Relaxed structures: Sn2S3Se

The S and Se atoms of Sn2S3Se were arranged in different patterns on the sites that they share. All patterns used one cell of 12 atoms with 8 of these sites, and the atoms and the lattice relaxed.

Sn2S3Se (Cm), Cm order with 38% unlike pairs, relaxed in PBE+D3(BJ) (GPAW):
{"group": "Cm", "cell": {"a": 24.314, "b": 3.707, "c": 6.409, "beta": 104.97}, "sites": [["S", "2a", 0.1278, 0.5, 0.9644], ["S", "2a", 0.2525, 0, 0.2544], ["S", "2a", 0.2525, 0.5, 0.7527], ["S", "2a", 0.3724, 0.5, 0.5372], ["S", "2a", 0.3728, 0, 0.0387], ["S", "2a", 0.4974, 0, 0.4953], ["Se", "2a", 0.0044, 0, 0.999], ["Se", "2a", 0.1205, 0, 0.4586], ["Sn", "2a", 0.1897, 0.5, 0.3574], ["Sn", "2a", 0.1902, 0, 0.8608], ["Sn", "2a", 0.4346, 0, 0.7641], ["Sn", "2a", 0.4353, 0.5, 0.2674]]}

Sn2S3Se (Cm), Cm order with 38% unlike pairs, relaxed in LDA (VASP):
{"group": "Cm", "cell": {"a": 23.947, "b": 3.681, "c": 6.366, "beta": 105.14}, "sites": [["S", "2a", 0.1272, 0.5, 0.9634], ["S", "2a", 0.2534, 0, 0.2551], ["S", "2a", 0.2534, 0.5, 0.7534], ["S", "2a", 0.3714, 0.5, 0.5364], ["S", "2a", 0.3719, 0, 0.0382], ["S", "2a", 0.498, 0, 0.4965], ["Se", "2a", 0.0049, 0, 0], ["Se", "2a", 0.12, 0, 0.4573], ["Sn", "2a", 0.1899, 0.5, 0.3572], ["Sn", "2a", 0.1903, 0, 0.8605], ["Sn", "2a", 0.4344, 0, 0.7643], ["Sn", "2a", 0.4351, 0.5, 0.2677]]}

Sn2S3Se (Cm), Cm order with 38% unlike pairs, relaxed in r2SCAN+rVV10 (VASP):
{"group": "Cm", "cell": {"a": 24.98, "b": 3.701, "c": 6.4, "beta": 104.48}, "sites": [["S", "2a", 0.1304, 0.5, 0.9678], ["S", "2a", 0.2503, 0.5, 0.7509], ["S", "2a", 0.2504, 0, 0.2524], ["S", "2a", 0.3744, 0.5, 0.5394], ["S", "2a", 0.3748, 0, 0.0403], ["S", "2a", 0.4947, 0, 0.4918], ["Se", "2a", 0.0014, 0, 0.9958], ["Se", "2a", 0.1235, 0, 0.4617], ["Sn", "2a", 0.1901, 0.5, 0.358], ["Sn", "2a", 0.1904, 0, 0.8614], ["Sn", "2a", 0.4345, 0, 0.7635], ["Sn", "2a", 0.435, 0.5, 0.267]]}

Sn2S3Se (Cm), Cm order with 42% unlike pairs, relaxed in PBE+D3(BJ) (GPAW):
{"group": "Cm", "cell": {"a": 24.278, "b": 3.708, "c": 6.412, "beta": 105.24}, "sites": [["S", "2a", 0.1245, 0, 0.4589], ["S", "2a", 0.1251, 0.5, 0.9564], ["S", "2a", 0.2501, 0.5, 0.7472], ["S", "2a", 0.3747, 0, 0.0398], ["S", "2a", 0.3748, 0.5, 0.5421], ["S", "2a", 0.4998, 0, 0.4988], ["Se", "2a", 0.007, 0, 0.0065], ["Se", "2a", 0.2567, 0, 0.257], ["Sn", "2a", 0.1869, 0.5, 0.3544], ["Sn", "2a", 0.1881, 0, 0.8521], ["Sn", "2a", 0.4373, 0.5, 0.2713], ["Sn", "2a", 0.4376, 0, 0.7689]]}

Sn2S3Se (Cm), Cm order with 42% unlike pairs, relaxed in LDA (VASP):
{"group": "Cm", "cell": {"a": 23.896, "b": 3.682, "c": 6.369, "beta": 105.39}, "sites": [["S", "2a", 0.0005, 0.5, 0.4995], ["S", "2a", 0.1237, 0, 0.4581], ["S", "2a", 0.1243, 0.5, 0.9553], ["S", "2a", 0.2509, 0.5, 0.7477], ["S", "2a", 0.374, 0, 0.039], ["S", "2a", 0.374, 0.5, 0.5415], ["Se", "2a", 0.0078, 0, 0.0076], ["Se", "2a", 0.2575, 0, 0.2579], ["Sn", "2a", 0.1869, 0.5, 0.3543], ["Sn", "2a", 0.1882, 0, 0.8521], ["Sn", "2a", 0.4372, 0.5, 0.2713], ["Sn", "2a", 0.4377, 0, 0.769]]}

Sn2S3Se (Cm), Cm order with 42% unlike pairs, relaxed in r2SCAN+rVV10 (VASP):
{"group": "Cm", "cell": {"a": 25.008, "b": 3.701, "c": 6.401, "beta": 104.79}, "sites": [["S", "2a", 0.127, 0, 0.4606], ["S", "2a", 0.1276, 0.5, 0.9592], ["S", "2a", 0.2476, 0.5, 0.745], ["S", "2a", 0.3773, 0.5, 0.5444], ["S", "2a", 0.3773, 0, 0.0426], ["S", "2a", 0.4974, 0, 0.4968], ["Se", "2a", 0.0042, 0, 0.0037], ["Se", "2a", 0.254, 0, 0.2539], ["Sn", "2a", 0.1872, 0.5, 0.3546], ["Sn", "2a", 0.188, 0, 0.8518], ["Sn", "2a", 0.4374, 0.5, 0.2717], ["Sn", "2a", 0.4377, 0, 0.7689]]}

Sn2S3Se (Cm), Cm order with 33% unlike pairs, relaxed in PBE+D3(BJ) (GPAW):
{"group": "Cm", "cell": {"a": 24.362, "b": 3.706, "c": 6.411, "beta": 105.23}, "sites": [["S", "2a", 0.0015, 0, 0.0028], ["S", "2a", 0.1258, 0.5, 0.9595], ["S", "2a", 0.1263, 0, 0.4569], ["S", "2a", 0.2506, 0.5, 0.7507], ["S", "2a", 0.2508, 0, 0.2477], ["S", "2a", 0.3761, 0, 0.0408], ["Se", "2a", 0.0079, 0.5, 0.5067], ["Se", "2a", 0.3698, 0.5, 0.5374], ["Sn", "2a", 0.1878, 0, 0.8532], ["Sn", "2a", 0.1887, 0.5, 0.354], ["Sn", "2a", 0.4381, 0.5, 0.2679], ["Sn", "2a", 0.4393, 0, 0.7757]]}

Sn2S3Se (Cm), Cm order with 33% unlike pairs, relaxed in LDA (VASP):
{"group": "Cm", "cell": {"a": 23.994, "b": 3.681, "c": 6.367, "beta": 105.36}, "sites": [["S", "2a", 0.0023, 0, 0.0036], ["S", "2a", 0.125, 0.5, 0.9588], ["S", "2a", 0.1254, 0, 0.4559], ["S", "2a", 0.2512, 0.5, 0.7514], ["S", "2a", 0.2515, 0, 0.2482], ["S", "2a", 0.3755, 0, 0.0403], ["Se", "2a", 0.0087, 0.5, 0.5074], ["Se", "2a", 0.3692, 0.5, 0.5369], ["Sn", "2a", 0.1877, 0, 0.853], ["Sn", "2a", 0.1887, 0.5, 0.354], ["Sn", "2a", 0.4382, 0.5, 0.2681], ["Sn", "2a", 0.4394, 0, 0.7757]]}

Sn2S3Se (Cm), Cm order with 33% unlike pairs, relaxed in r2SCAN+rVV10 (VASP):
{"group": "Cm", "cell": {"a": 25.04, "b": 3.701, "c": 6.401, "beta": 104.77}, "sites": [["S", "2a", 0.1284, 0.5, 0.9621], ["S", "2a", 0.1287, 0, 0.4601], ["S", "2a", 0.2484, 0.5, 0.7484], ["S", "2a", 0.2485, 0, 0.2461], ["S", "2a", 0.3783, 0, 0.0434], ["S", "2a", 0.4989, 0.5, 0.9993], ["Se", "2a", 0.005, 0.5, 0.5038], ["Se", "2a", 0.3723, 0.5, 0.5391], ["Sn", "2a", 0.1881, 0, 0.8538], ["Sn", "2a", 0.1888, 0.5, 0.3545], ["Sn", "2a", 0.4382, 0.5, 0.2675], ["Sn", "2a", 0.439, 0, 0.7752]]}

Sn2S3Se (Cm), relaxed in PBE+D3(BJ) (GPAW):
{"group": "Cm", "cell": {"a": 6.415, "b": 3.705, "c": 11.752, "beta": 90.0}, "sites": [["S", "2a", 0.1659, 0.5, 0.7498], ["S", "2a", 0.4992, 0.5, 0.5096], ["S", "2a", 0.4993, 0.5, 0.9991], ["Se", "2a", 0.3326, 0, 0.246], ["Sn", "2a", 0.1659, 0.5, 0.3842], ["Sn", "2a", 0.3326, 0, 0.8739]]}

Sn2S3Se (Cm), relaxed in LDA (VASP):
{"group": "Cm", "cell": {"a": 6.369, "b": 3.679, "c": 11.582, "beta": 90.0}, "sites": [["S", "2a", 0.1659, 0.5, 0.7481], ["S", "2a", 0.4991, 0.5, 0.5113], ["S", "2a", 0.4993, 0.5, 0], ["Se", "2a", 0.3325, 0, 0.2452], ["Sn", "2a", 0.1658, 0.5, 0.3845], ["Sn", "2a", 0.3326, 0, 0.8736]]}

Sn2S3Se (Cm), relaxed in r2SCAN+rVV10 (VASP):
{"group": "Cm", "cell": {"a": 6.405, "b": 3.699, "c": 12.088, "beta": 90.0}, "sites": [["S", "2a", 0.1659, 0.5, 0.2457], ["S", "2a", 0.4992, 0.5, 0.4951], ["S", "2a", 0.4993, 0.5, 0.0057], ["Se", "2a", 0.3326, 0, 0.7489], ["Sn", "2a", 0.1659, 0.5, 0.6158], ["Sn", "2a", 0.3326, 0, 0.126]]}
